Relaxed structures: Sc3In2N5

One point defect at a time was put into Sc3In2N5: N vacancy (next to 6 In); N vacancy (next to 6 Sc). The perfect cell has 30 atoms. Its lattice was held, and the atoms relaxed.

Sc3In2N5 (R-3m), relaxed in PBEsol (VASP):
{"group": "R-3m", "cell": {"a": 3.222, "c": 39.179}, "sites": [["In", "6c", 0, 0, 0.2014], ["N", "3b", 0, 0, 0.5], ["N", "6c", 0, 0, 0.097], ["N", "6c", 0, 0, 0.3006], ["Sc", "3a", 0, 0, 0], ["Sc", "6c", 0, 0, 0.3989]]}

A neutral N vacancy (next to 6 In) in Sc3In2N5 (R-3m), 30-atom cell, relaxed in PBEsol (VASP):
{"group": "C2/m", "cell": {"a": 5.58, "b": 9.665, "c": 13.191, "beta": 98.11}, "sites": [["In", "4i", 0.2024, 0.5, 0.6067], ["In", "8j", 0.2024, 0.1667, 0.6068], ["N", "4h", 0, 0.3332, 0.5], ["N", "4i", 0.0984, 0.5, 0.2938], ["N", "4i", 0.1999, 0, 0.0994], ["N", "8j", 0.0976, 0.1665, 0.2937], ["N", "8j", 0.1997, 0.3333, 0.0993], ["Sc", "2b", 0, 0.5, 0], ["Sc", "4g", 0, 0.1668, 0], ["Sc", "4i", 0.1024, 0, 0.807], ["Sc", "8j", 0.1022, 0.3333, 0.8061]]}

A neutral N vacancy (next to 6 Sc) in Sc3In2N5 (R-3m), 30-atom cell, relaxed in PBEsol (VASP):
29
Lattice="-4.8326 -2.7901 0 4.8326 -2.7901 0 1.6109 0.93 13.0596" pbc="T T T"
N -3.222 -1.86 1.301
N 3.222 -1.86 1.301
Sc 0 -3.817 2.602
Sc 3.138 -3.671 2.602
Sc 1.695 -0.881 2.603
N -1.598 -2.783 3.787
N 1.599 -2.783 3.787
N 0.001 -0.014 3.787
In 1.611 -4.649 5.198
In 0 -1.86 5.168
In 3.222 -1.86 5.198
N 0 -3.72 6.516
N -1.61 -0.93 6.516
N 1.611 -0.93 6.515
In -1.612 -2.791 7.905
In 1.61 -2.787 7.905
In 0.002 -0.003 7.905
N -3.222 -1.861 9.241
N 0 -1.86 9.24
N 3.221 -1.86 9.241
Sc 0 -3.721 10.479
Sc -1.611 -0.93 10.479
Sc 1.611 -0.93 10.529
N -1.613 -2.791 11.788
N 1.611 -2.789 11.788
N 0.001 -0.001 11.788
Sc 1.611 -4.562 13.011
Sc -0.077 -1.904 13.01
Sc 3.298 -1.904 13.011
